Relaxed structures: Ni3Ge2

Films of Ni3Ge2 with (11-20) faces were cut to different thicknesses. Each has the bulk's composition, and bare surfaces. The in-plane lattice was held at the bulk's, and all atoms relaxed.

The (11-20) surface of Ni3Ge2 (P-6m2), 3.9 Å film, relaxed in PBEsol (Quantum ESPRESSO):
10
Lattice="4.869 0 0 0 6.7044 0 0 0 14.937" pbc="T T F"
Ni 2.434 3.397 6.343
Ge 2.434 0.937 6.356
Ge 0 3.58 6.571
Ni 1.231 5.541 6.859
Ni 3.638 5.541 6.859
Ni 1.231 2.189 8.078
Ni 3.638 2.189 8.078
Ge 0 0.227 8.367
Ni 2.434 0.045 8.594
Ge 2.434 4.29 8.581

The (11-20) surface of Ni3Ge2 (P-6m2), 5.8 Å film, relaxed in PBEsol (Quantum ESPRESSO):
15
Lattice="4.869 0 0 0 6.7044 0 0 0 16.8741" pbc="T T F"
Ge 2.434 1 6.34
Ni 2.434 3.312 6.407
Ge 0 3.499 6.687
Ni 1.214 5.551 6.719
Ni 3.655 5.551 6.719
Ge 0 0.092 8.437
Ni 2.434 0.107 8.437
Ni 1.206 2.247 8.437
Ni 3.663 2.247 8.437
Ge 2.434 4.414 8.437
Ge 0 3.499 10.188
Ni 1.214 5.551 10.155
Ni 3.655 5.551 10.155
Ge 2.434 1 10.534
Ni 2.434 3.312 10.467

The (11-20) surface of Ni3Ge2 (P-6m2), 7.7 Å film, relaxed in PBEsol (Quantum ESPRESSO):
20
Lattice="4.869 0 0 0 6.7044 0 0 0 18.8111" pbc="T T F"
Ge 2.434 0.974 6.345
Ni 2.434 3.278 6.412
Ge 0 3.498 6.668
Ni 1.212 5.561 6.69
Ni 3.657 5.561 6.69
Ge 0 0.042 8.445
Ni 1.196 2.248 8.431
Ni 3.673 2.248 8.431
Ge 2.434 4.463 8.392
Ni 2.434 0.06 8.469
Ni 2.434 3.412 10.342
Ge 2.434 1.111 10.419
Ge 0 3.395 10.366
Ni 1.196 5.601 10.38
Ni 3.673 5.601 10.38
Ge 0 0.145 12.143
Ni 1.212 2.209 12.121
Ni 3.657 2.209 12.121
Ni 2.434 6.63 12.399
Ge 2.434 4.327 12.466
